Relaxed structures: YTaO4

A uniaxial stress strained YTaO4 along [100]. Positive strain is tensile. Indices refer to the conventional cell of the ordered crystal (P2/c). The atoms and the rest of the lattice relaxed, so that the only stress is the imposed one.

YTaO4 (P2/c), -0.8% uniaxial strain along [100], relaxed in PBE (VASP):
{"group": "P2/c", "cell": {"a": 5.107, "b": 5.559, "c": 5.345, "beta": 96.29}, "sites": [["O", "4g", 0.2308, 0.0677, 0.5001], ["O", "4g", 0.2509, 0.4111, 0.8998], ["Ta", "2e", 0, 0.1912, 0.75], ["Y", "2f", 0.5, 0.27, 0.25]]}

YTaO4 (P2/c), +0.8% uniaxial strain along [100], relaxed in PBE (VASP):
{"group": "P2/c", "cell": {"a": 5.189, "b": 5.521, "c": 5.326, "beta": 96.65}, "sites": [["O", "4g", 0.2291, 0.0668, 0.5011], ["O", "4g", 0.2508, 0.4125, 0.899], ["Ta", "2e", 0, 0.1921, 0.75], ["Y", "2f", 0.5, 0.2683, 0.25]]}

YTaO4 (P2/c), +1.6% uniaxial strain along [100], relaxed in PBE (VASP):
{"group": "P2/c", "cell": {"a": 5.23, "b": 5.504, "c": 5.317, "beta": 96.84}, "sites": [["O", "4g", 0.2281, 0.0666, 0.5013], ["O", "4g", 0.2508, 0.4129, 0.8984], ["Ta", "2e", 0, 0.1924, 0.75], ["Y", "2f", 0.5, 0.2677, 0.25]]}

YTaO4 (P2/c), +1.6% uniaxial strain along [100], other dimensions held, relaxed in PBE (VASP):
{"group": "P2/c", "cell": {"a": 5.23, "b": 5.539, "c": 5.336, "beta": 96.56}, "sites": [["O", "4g", 0.2268, 0.0689, 0.4981], ["O", "4g", 0.2512, 0.4098, 0.8979], ["Ta", "2e", 0, 0.1911, 0.75], ["Y", "2f", 0.5, 0.2695, 0.25]]}
